Computed properties of ZnAgCu (P3m1)

ZnAgCu was derived from PdAgCu (P3m1) by replacing Pd by Zn.

r2SCAN: meta-GGA DFT (our DFT code), gave the structure
HSE06: hybrid DFT (our DFT code), relaxed for itself

Computing times, on virtual CPUs of a shared AMD EPYC server
Method | k-points | One run
r2SCAN (our DFT code) | 15×15×5 | 47 s on 1 CPU
r2SCAN+D3(BJ) (our DFT code) | 15×15×5 | 26 s on 1 CPU
rMS-RPBEl (VASP) | 15×15×5 | not given
HSE06 (our DFT code) | 12×12×4 | 58 s on 2 CPUs
HSEsol+SOC (our DFT code) | 12×12×4 | 1.8 min on 8 CPUs
One run is the wall time to compute the 3-atom cell from scratch, at fixed geometry with those k-points, plus any analysis of its bands, orbitals and charges, which differs between methods.

The plasma energy is the unscreened one, from the bands' slopes on the Fermi surface, which was sampled on a fine grid of its own, and not on the k-mesh. It is not the plasmon's energy, which is shifted by transitions between bands. Among metals that have been measured, Drude fits to optical data mostly come within 10% of such values for simple and noble metals. They are up to about 40% lower for transition metals and their compounds, and lower still for strongly correlated ones. The mean over directions is a root mean square. The resistivity is only the part that phonons cause in a perfect, ordered crystal, by the Boltzmann equation with harmonic phonons and no thermal expansion. In tests, half of 74 compounds measured 1.1 to 2 times r2SCAN's value, or 1.2 to 2.1 times PBEsol's, in part from their defects. A quarter measured more, carbides often several times as much, and a few about a third less than was computed. The mean over directions is the inverse of the mean conductivity, and is near a polycrystal's value. HSE06 tends to make a metal's bands too wide and its moments too large, so a GGA is often nearer to measurement.

Property | Method and value
Formation energy (eV/atom) | r2SCAN gives 0.040, HSE06 gives 0.014
Volume per atom (Å³) | r2SCAN gives 14.34, HSE06 gives 14.94
Resistivity from phonons at 300 K (mean over directions), in μΩ cm | r2SCAN gives 4.85
Drude plasma energy (mean over directions), in eV | r2SCAN gives 8.86

It has no band gap in r2SCAN. It has none in HSE06 or HSEsol+SOC either.

At 0 K, r2SCAN finds no imaginary vibration in a supercell of 150 atoms. In r2SCAN it is unstable against its elements.

Trigonal, P3m1 (No. 156), with a = 2.771 Å, c = 6.470 Å
Cu 1b (1/3, 2/3, 0.306)
Zn 1a (0, 0, 0.001)
Ag 1c (2/3, 1/3, 0.647)